Relaxed structures: Ga3AlN3P

Films of Ga3AlN3P with (010) faces were cut to different thicknesses. Each has the bulk's composition, and bare surfaces. Indices refer to the conventional cell of the ordered crystal (Cm). The in-plane lattice was held at the bulk's, and all atoms relaxed.

Ga3AlN3P (Cm), relaxed in r2SCAN:
{"group": "Cm", "cell": {"a": 12.335, "b": 3.333, "c": 5.764, "beta": 117.72}, "sites": [["Al", "2a", 0.2487, 0, 0.5859], ["Ga", "2a", 0.0021, 0.5, 0.197], ["Ga", "2a", 0.2683, 0.5, 0.0934], ["Ga", "2a", 0.4798, 0.5, 0.6194], ["N", "2a", 0.0658, 0, 0.4051], ["N", "2a", 0.3002, 0.5, 0.4737], ["N", "2a", 0.3211, 0, 0.983], ["P", "2a", 0.0639, 0.5, 0.8924]]}

Ga3AlN3P (Cm), relaxed in PBEsol:
{"group": "Cm", "cell": {"a": 12.335, "b": 3.329, "c": 5.761, "beta": 117.7}, "sites": [["Al", "2a", 0.2488, 0, 0.5863], ["Ga", "2a", 0.0024, 0.5, 0.1979], ["Ga", "2a", 0.2686, 0.5, 0.0933], ["Ga", "2a", 0.4791, 0.5, 0.6183], ["N", "2a", 0.0658, 0, 0.4057], ["N", "2a", 0.2997, 0.5, 0.4726], ["N", "2a", 0.3215, 0, 0.9832], ["P", "2a", 0.0641, 0.5, 0.8927]]}

Ga3AlN3P (Cm), relaxed in r2SCAN+rVV10:
{"group": "Cm", "cell": {"a": 12.311, "b": 3.326, "c": 5.75, "beta": 117.71}, "sites": [["Al", "2a", 0.2487, 0, 0.5861], ["Ga", "2a", 0.0023, 0.5, 0.1973], ["Ga", "2a", 0.2685, 0.5, 0.0934], ["Ga", "2a", 0.4795, 0.5, 0.6191], ["N", "2a", 0.0658, 0, 0.4053], ["N", "2a", 0.2999, 0.5, 0.4734], ["N", "2a", 0.3213, 0, 0.983], ["P", "2a", 0.064, 0.5, 0.8924]]}

The (010) surface of Ga3AlN3P (Cm), 5.0 Å film, relaxed in r2SCAN:
24
Lattice="10.9187 0.0009 0 -0.0142 5.7636 0 0 0 16.3295" pbc="T T F"
P 0.625 1.28 5.978
N 6.282 0.799 6.572
N 8.993 4.833 6.645
Ga 5.226 5.029 6.586
Ga 2.693 0.822 6.737
N 3.389 4.871 6.659
Ga 10.824 4.982 6.716
Al 8.086 0.637 6.801
Ga 5.453 1.625 8.165
N 8.858 1.806 8.165
N 3.435 1.959 8.165
Ga 10.878 2.052 8.165
P 6.186 3.7 8.165
Ga 8.437 3.748 8.165
N 0.768 3.925 8.165
Al 2.79 3.852 8.165
Al 8.086 0.637 9.528
Ga 2.693 0.822 9.593
Ga 10.824 4.982 9.613
N 8.993 4.833 9.685
N 3.389 4.871 9.671
Ga 5.226 5.029 9.744
N 6.282 0.799 9.757
P 0.625 1.28 10.352

The (010) surface of Ga3AlN3P (Cm), 5.0 Å film, relaxed in PBEsol:
24
Lattice="10.9214 -0.0001 0 -0.0147 5.7609 0 0 0 16.3295" pbc="T T F"
P 0.616 1.291 5.973
N 6.281 0.805 6.562
N 9 4.819 6.634
N 3.383 4.865 6.645
Ga 5.223 5.029 6.589
Ga 2.683 0.82 6.742
Ga 10.834 4.986 6.724
Al 8.089 0.63 6.806
Ga 5.454 1.617 8.165
N 8.864 1.808 8.165
N 3.443 1.958 8.165
Ga 10.885 2.043 8.165
P 6.19 3.698 8.165
Ga 8.447 3.747 8.165
N 0.774 3.918 8.165
Al 2.795 3.851 8.165
Al 8.089 0.63 9.523
Ga 2.683 0.82 9.588
Ga 10.834 4.986 9.605
N 9 4.819 9.695
N 3.383 4.865 9.684
Ga 5.223 5.029 9.74
N 6.281 0.805 9.767
P 0.616 1.291 10.357

The (010) surface of Ga3AlN3P (Cm), 5.0 Å film, relaxed in r2SCAN+rVV10:
24
Lattice="10.8996 0.0012 0 -0.014 5.7495 0 0 0 16.3295" pbc="T T F"
P 0.621 1.284 5.977
N 6.269 0.799 6.571
N 8.979 4.819 6.644
Ga 5.217 5.014 6.584
Ga 2.687 0.822 6.736
N 3.38 4.857 6.658
Ga 10.809 4.97 6.716
Al 8.074 0.638 6.799
Ga 5.441 1.618 8.165
N 8.844 1.801 8.165
N 3.429 1.954 8.165
Ga 10.86 2.047 8.165
P 6.176 3.69 8.165
Ga 8.425 3.739 8.165
Al 2.785 3.842 8.165
N 0.768 3.916 8.165
Al 8.074 0.638 9.53
Ga 2.687 0.822 9.593
Ga 10.809 4.97 9.614
N 8.979 4.819 9.686
N 3.38 4.857 9.672
Ga 5.217 5.014 9.746
N 6.269 0.799 9.758
P 0.621 1.284 10.352

The (010) surface of Ga3AlN3P (Cm), 6.7 Å film, relaxed in r2SCAN:
32
Lattice="10.9187 0.0009 0 -0.0142 5.7636 0 0 0 17.9943" pbc="T T F"
P 0.642 1.158 5.772
N 6.275 0.837 6.668
N 3.389 4.899 6.747
Ga 5.212 5.077 6.697
Ga 2.645 0.833 6.779
N 9.006 4.904 6.796
Ga 10.848 4.983 6.778
Al 8.06 0.672 6.949
Ga 10.813 2.04 7.844
N 3.454 1.947 8.112
N 0.754 3.81 8.084
Al 2.775 3.803 8.115
Ga 5.432 1.704 8.155
N 8.841 1.868 8.164
Ga 8.397 3.781 8.186
P 6.153 3.801 8.283
P 0.701 0.919 9.711
Ga 2.945 0.898 9.809
Ga 10.884 4.586 9.839
N 3.375 4.749 9.83
N 6.22 0.929 9.91
Al 8.241 0.922 9.88
N 8.906 4.83 9.883
Ga 5.347 4.921 10.15
Al 2.593 3.553 11.046
N 3.554 2.022 11.199
N 8.855 2.018 11.247
Ga 5.396 2.101 11.216
Ga 8.097 3.715 11.215
Ga 10.678 2.195 11.298
N 0.809 3.718 11.327
P 6.095 4.04 12.222

The (010) surface of Ga3AlN3P (Cm), 6.7 Å film, relaxed in PBEsol:
32
Lattice="10.9214 -0.0001 0 -0.0147 5.7609 0 0 0 17.9943" pbc="T T F"
P 0.637 1.165 5.762
N 6.272 0.84 6.653
N 3.38 4.891 6.736
Ga 5.206 5.075 6.704
Ga 2.633 0.831 6.788
N 9.015 4.893 6.789
Ga 10.859 4.993 6.796
Al 8.06 0.664 6.953
Ga 10.815 2.039 7.837
N 3.461 1.944 8.113
N 0.758 3.806 8.092
Al 2.78 3.801 8.122
Ga 5.436 1.696 8.154
N 8.846 1.869 8.165
Ga 8.403 3.78 8.189
P 6.155 3.8 8.292
P 0.702 0.919 9.703
Ga 2.95 0.899 9.805
Ga 10.89 4.577 9.84
N 3.378 4.75 9.829
N 6.226 0.926 9.902
Al 8.248 0.92 9.872
N 8.914 4.824 9.881
Ga 5.347 4.919 10.158
Al 2.592 3.545 11.042
N 3.562 2.013 11.205
Ga 5.406 2.112 11.198
Ga 8.086 3.711 11.206
N 8.848 2.011 11.259
Ga 10.674 2.194 11.29
N 0.804 3.72 11.341
P 6.09 4.045 12.232

The (010) surface of Ga3AlN3P (Cm), 6.7 Å film, relaxed in r2SCAN+rVV10:
32
Lattice="10.8996 0.0012 0 -0.014 5.7495 0 0 0 17.9943" pbc="T T F"
P 0.639 1.162 5.772
N 6.262 0.838 6.664
N 3.379 4.885 6.748
Ga 5.202 5.062 6.694
Ga 2.639 0.834 6.782
N 8.993 4.889 6.793
Ga 10.834 4.971 6.779
Al 8.047 0.671 6.944
Ga 10.794 2.034 7.846
N 3.449 1.942 8.116
N 0.754 3.801 8.088
Al 2.77 3.793 8.119
Ga 5.423 1.698 8.156
N 8.825 1.862 8.166
Ga 8.384 3.772 8.186
P 6.143 3.793 8.284
P 0.7 0.917 9.711
Ga 2.941 0.896 9.808
Ga 10.866 4.573 9.838
N 3.369 4.736 9.828
N 6.21 0.927 9.906
Al 8.226 0.919 9.875
N 8.892 4.817 9.878
Ga 5.337 4.909 10.148
Al 2.59 3.546 11.05
N 3.55 2.014 11.201
N 8.836 2.011 11.246
Ga 5.391 2.096 11.215
Ga 8.082 3.709 11.213
Ga 10.658 2.188 11.3
N 0.805 3.712 11.331
P 6.082 4.037 12.222

The (010) surface of Ga3AlN3P (Cm), 8.3 Å film, relaxed in r2SCAN:
40
Lattice="10.9187 0.0009 0 -0.0142 5.7636 0 0 0 19.659" pbc="T T F"
P 0.647 1.219 5.84
N 6.262 0.836 6.621
Ga 5.172 5.096 6.563
N 3.355 4.923 6.782
N 9.019 4.908 6.78
Ga 10.85 5.021 6.808
Al 8.044 0.66 6.931
Ga 2.631 0.86 6.859
Ga 10.807 2.067 7.913
P 6.165 3.748 8.026
N 0.755 3.85 8.141
Ga 5.447 1.668 8.17
N 8.826 1.85 8.201
N 3.455 1.969 8.209
Al 2.765 3.836 8.193
Ga 8.401 3.79 8.198
N 6.201 0.85 9.83
Ga 2.915 0.944 9.83
Al 8.261 0.889 9.83
P 0.655 1.034 9.83
Ga -0.001 4.616 9.83
N 3.328 4.748 9.83
Ga 5.313 4.848 9.83
N 8.944 4.76 9.83
N 3.455 1.969 11.45
Ga 5.447 1.668 11.489
N 8.826 1.85 11.458
Al 2.765 3.836 11.466
Ga 8.401 3.79 11.461
N 0.755 3.85 11.518
P 6.165 3.748 11.633
Ga 10.807 2.067 11.746
Al 8.044 0.66 12.728
Ga 2.631 0.86 12.8
N 3.355 4.923 12.877
N 9.019 4.908 12.879
Ga 10.85 5.021 12.851
N 6.262 0.836 13.038
Ga 5.172 5.096 13.096
P 0.647 1.219 13.819

The (010) surface of Ga3AlN3P (Cm), 8.3 Å film, relaxed in PBEsol:
40
Lattice="10.9214 -0.0001 0 -0.0147 5.7609 0 0 0 19.659" pbc="T T F"
P 0.64 1.226 5.831
N 6.258 0.844 6.609
Ga 5.165 5.1 6.566
N 3.344 4.917 6.77
N 9.026 4.896 6.773
Ga 10.859 5.029 6.823
Al 8.042 0.652 6.939
Ga 2.617 0.858 6.871
Ga 10.809 2.063 7.908
P 6.167 3.748 8.023
N 0.759 3.844 8.144
Ga 5.45 1.662 8.172
N 8.83 1.851 8.202
N 3.462 1.967 8.212
Al 2.77 3.833 8.195
Ga 8.406 3.787 8.2
N 6.209 0.848 9.83
Ga 2.918 0.942 9.83
Al 8.268 0.884 9.83
P 0.654 1.034 9.83
Ga 0.004 4.608 9.83
N 3.332 4.75 9.83
Ga 5.315 4.845 9.83
N 8.951 4.753 9.83
N 3.462 1.967 11.447
Ga 5.45 1.662 11.487
N 8.83 1.851 11.457
N 0.759 3.844 11.515
Al 2.77 3.833 11.464
Ga 8.406 3.787 11.459
P 6.167 3.748 11.636
Ga 10.809 2.063 11.751
Al 8.042 0.652 12.72
Ga 2.617 0.858 12.788
Ga 10.859 5.029 12.836
N 3.344 4.917 12.889
N 9.026 4.896 12.886
N 6.258 0.844 13.05
Ga 5.165 5.1 13.093
P 0.64 1.226 13.828

The (010) surface of Ga3AlN3P (Cm), 8.3 Å film, relaxed in r2SCAN+rVV10:
40
Lattice="10.8996 0.0012 0 -0.014 5.7495 0 0 0 19.659" pbc="T T F"
P 0.644 1.223 5.84
N 6.249 0.837 6.62
Ga 5.162 5.082 6.562
N 3.345 4.909 6.784
N 9.006 4.893 6.78
Ga 10.836 5.009 6.81
Al 8.031 0.66 6.929
Ga 2.625 0.861 6.862
Ga 10.787 2.062 7.915
P 6.154 3.74 8.028
N 0.755 3.841 8.145
Ga 5.438 1.662 8.173
N 8.811 1.845 8.204
N 3.451 1.964 8.213
Al 2.759 3.826 8.196
Ga 8.388 3.781 8.201
N 6.192 0.847 9.83
Ga 2.911 0.941 9.83
Al 8.246 0.886 9.83
P 0.654 1.032 9.83
Ga 0.001 4.604 9.83
N 3.322 4.737 9.83
N 8.929 4.749 9.83
Ga 5.302 4.834 9.83
N 3.451 1.964 11.446
Ga 5.438 1.662 11.486
N 8.811 1.845 11.455
N 0.755 3.841 11.514
Al 2.759 3.826 11.463
Ga 8.388 3.781 11.458
P 6.154 3.74 11.631
Ga 10.787 2.062 11.744
Al 8.031 0.66 12.73
Ga 2.625 0.861 12.797
Ga 10.836 5.009 12.849
N 3.345 4.909 12.875
N 9.006 4.893 12.879
N 6.249 0.837 13.039
Ga 5.162 5.082 13.097
P 0.644 1.223 13.819
